Relaxed structures: ScTaGe2Te2

One point defect at a time was put into ScTaGe2Te2: Te-on-Ge antisite; Te vacancy (5-fold site); Te interstitial. The perfect cell has 24 atoms. Its lattice was held, and the atoms relaxed.

A neutral Te-on-Ge antisite in ScTaGe2Te2 (P4mm), 24-atom cell, relaxed in PBEsol (GPAW):
{"group": "Imm2", "cell": {"a": 7.614, "b": 7.614, "c": 16.671}, "sites": [["Ge", "2a", 0, 0, 0.2447], ["Ge", "2b", 0, 0.5, 0.2483], ["Ge", "2b", 0, 0.5, 0.7521], ["Ge", "8e", 0.2389, 0.2379, 0.2474], ["Sc", "4c", 0.2465, 0, 0.377], ["Sc", "4c", 0.2479, 0.5, 0.3749], ["Ta", "4d", 0, 0.2595, 0.1254], ["Ta", "4d", 0, 0.2726, 0.6266], ["Te", "2a", 0, 0, 0.7423], ["Te", "4c", 0.2389, 0, 0.5636], ["Te", "4c", 0.2404, 0, 0.0609], ["Te", "4d", 0, 0.2541, 0.9413], ["Te", "4d", 0, 0.2545, 0.4418]]}

A neutral Te vacancy (5-fold site) in ScTaGe2Te2 (P4mm), 24-atom cell, relaxed in PBEsol (GPAW):
{"group": "I4mm", "cell": {"a": 7.614, "c": 16.671}, "sites": [["Ge", "8d", 0, 0.2472, 0.4946], ["Ge", "8d", 0, 0.2495, 0.9955], ["Sc", "2a", 0, 0, 0.126], ["Sc", "2a", 0, 0, 0.6284], ["Sc", "4b", 0, 0.5, 0.1261], ["Ta", "8c", 0.2479, 0.2479, 0.8754], ["Te", "2a", 0, 0, 0.8114], ["Te", "4b", 0, 0.5, 0.312], ["Te", "8c", 0.2443, 0.2443, 0.1959]]}

A neutral Te interstitial in ScTaGe2Te2 (P4mm), 24-atom cell, relaxed in PBEsol (GPAW):
25
Lattice="0 -7.6138 0 -7.6138 0 0 3.8069 -3.8069 -8.3355" pbc="T T T"
Ge 2.017 -3.807 -8.307
Ge 0.154 -9.709 -8.156
Ge 0.154 -5.518 -8.156
Ge -1.784 -3.807 -8.178
Ge -3.962 -7.614 -7.359
Ta -2.041 -9.25 -6.386
Ta -2.041 -5.977 -6.386
Ta 2.097 -9.624 -6.239
Ta 2.097 -5.604 -6.239
Te 0.147 -7.614 -5.334
Te -3.544 -3.807 -5.288
Te 0.036 -3.807 -5.304
Te -3.851 -7.614 -4.767
Te -1.791 -5.769 -3.232
Te -5.644 -5.621 -3.2
Te -5.644 -1.993 -3.2
Te -1.791 -1.845 -3.232
Sc 0.143 -7.614 -2.272
Sc -3.578 -3.807 -2.336
Sc -0.027 -3.807 -2.106
Sc -3.735 -7.614 -1.951
Te -5.365 -3.807 -0.286
Ge -7.521 -5.984 -0.151
Ge -7.521 -1.629 -0.151
Ge -2.203 -3.807 -0.097
